Tetragonal KAlO3 from first principles

This crystal was built from KSnO3 (P4mm; itself made from KTiO3 by substitution) by replacing Sn by Al.

Structure relaxed by r2SCAN in our DFT code. Relaxed separately: the hybrid HSE06 (our DFT code).

Computing times, on virtual CPUs of a shared AMD EPYC server
Method | k-points | One run
r2SCAN (our DFT code) | 10×10×6 | 41 s on 1 CPU
r2SCAN (our DFT code, second run) | 10×10×6 | 20 s on 1 CPU
r2SCAN-L (VASP) | 10×10×6 | not given
HSE06 (our DFT code) | 8×8×5 | 54 s on 2 CPUs
One run is the wall time to compute the 5-atom cell from scratch, at fixed geometry with those k-points, plus any analysis of its bands, orbitals and charges, which differs between methods.

A machine-learned potential finds that this structure, once disturbed, distorts and gains at least 12 meV per atom. The plasma energy is the unscreened one, from the bands' slopes on the Fermi surface, which was sampled on a fine grid of its own, and not on the k-mesh. It is not the plasmon's energy, which is shifted by transitions between bands. Among metals that have been measured, Drude fits to optical data mostly come within 10% of such values for simple and noble metals. They are up to about 40% lower for transition metals and their compounds, and lower still for strongly correlated ones. The mean over directions is a root mean square, and can be far from the value in any one direction: here the values in the basal plane and along c differ by a factor of up to 9.9. In so anisotropic a metal, the value for the direction that conducts least is rough, and can be off twofold or more. The product ρλ of resistivity and mean free path follows from the Fermi surface alone, which was sampled on a fine grid of its own, and not on the k-mesh. It assumes one mean free path λ for all electrons, and gives neither ρ nor λ by itself. The smaller it is, the less resistivity a thin film's or wire's surfaces add. As a guide to real films it is rough: among metals that have been measured, fits to resistivity against thickness match it for some, and are larger for most, at times tenfold. The mean over directions is a harmonic one, and can be far from the value in any one direction: here the values in the basal plane and along c differ more than tenfold. HSE06 tends to make a metal's bands too wide and its moments too large, so a GGA is often nearer to measurement.

The crystal is tetragonal (P4mm). Its primitive cell in extended XYZ format, in Å:
5
Lattice="3.4286 0 0 0 3.4286 0 0 0 5.8897" pbc="T T T"
O 1.714 0 3.564
O 0 1.714 3.564
O 0 0 1.168
K 1.714 1.714 5.841
Al 0 0 2.929

Formation energy (eV/atom): r2SCAN gives −1.669, HSE06 gives −1.315
Volume per atom (Å³): r2SCAN gives 13.85, HSE06 gives 13.98
Drude plasma energy (mean over directions), in eV: r2SCAN gives 2.65
Resistivity times mean free path, ρλ (mean over directions), in 10⁻¹⁶ Ω m²: r2SCAN gives 12.8

It has no band gap in r2SCAN, and the states at the Fermi level are mainly O p. It has none in HSE06 either.

At 0 K, PBEsol in our DFT code finds it unstable against strain, though HSE06 finds no imaginary vibration at the zone centre.